Relaxed structures: Mg3SSeTe

One point defect at a time was put into Mg3SSeTe: Te vacancy; Mg vacancy (next to 1 Se and 3 Te). The perfect cell has 54 atoms. Its lattice was held, and the atoms relaxed.

A neutral Te vacancy in Mg3SSeTe (P3m1), 54-atom cell, relaxed in PBE (VASP):
{"group": "R3m", "cell": {"a": 12.832, "c": 31.644}, "sites": [["Mg", "3a", 0, 0, 0.3247], ["Mg", "3a", 0, 0, 0.6446], ["Mg", "3a", 0, 0, 0.993], ["Mg", "9b", 0.1068, 0.5534, 0.2232], ["Mg", "9b", 0.1106, 0.2212, 0.8937], ["Mg", "9b", 0.111, 0.5555, 0.8923], ["Mg", "9b", 0.1703, 0.0852, 0.7824], ["Mg", "9b", 0.2208, 0.4417, 0.1156], ["Mg", "9b", 0.2209, 0.4418, 0.7837], ["Mg", "18c", 0.0006, 0.3327, 0.3266], ["S", "9b", 0.1103, 0.5552, 0.6385], ["S", "9b", 0.1107, 0.5553, 0.9703], ["S", "9b", 0.1108, 0.2216, 0.6358], ["Se", "9b", 0.2178, 0.1089, 0.865], ["Se", "9b", 0.2218, 0.4435, 0.8661], ["Se", "9b", 0.2222, 0.4444, 0.1981], ["Te", "3a", 0, 0, 0.0816], ["Te", "3a", 0, 0, 0.4132], ["Te", "18c", 0.0148, 0.3437, 0.4153]]}

A neutral Mg vacancy (next to 1 Se and 3 Te) in Mg3SSeTe (P3m1), 54-atom cell, spin-polarized, relaxed in PBE (VASP):
{"group": "R3m", "cell": {"a": 12.832, "c": 31.644}, "sites": [["Mg", "3a", 0, 0, 0.0069], ["Mg", "3a", 0, 0, 0.3393], ["Mg", "9b", 0.1104, 0.5552, 0.8791], ["Mg", "9b", 0.1104, 0.2208, 0.5474], ["Mg", "9b", 0.1105, 0.2211, 0.8805], ["Mg", "9b", 0.2128, 0.1064, 0.7818], ["Mg", "9b", 0.2214, 0.4427, 0.7808], ["Mg", "9b", 0.2217, 0.4433, 0.1134], ["Mg", "18c", 0.0016, 0.3252, 0.6728], ["S", "9b", 0.2214, 0.4429, 0.5271], ["S", "9b", 0.2219, 0.4438, 0.8589], ["S", "9b", 0.2221, 0.4442, 0.1913], ["Se", "3a", 0, 0, 0.0885], ["Se", "3a", 0, 0, 0.4206], ["Se", "3a", 0, 0, 0.753], ["Se", "18c", 0.0022, 0.3349, 0.4211], ["Te", "9b", 0.0948, 0.1896, 0.6365], ["Te", "9b", 0.1092, 0.5546, 0.6368], ["Te", "9b", 0.1094, 0.5547, 0.9683]]}
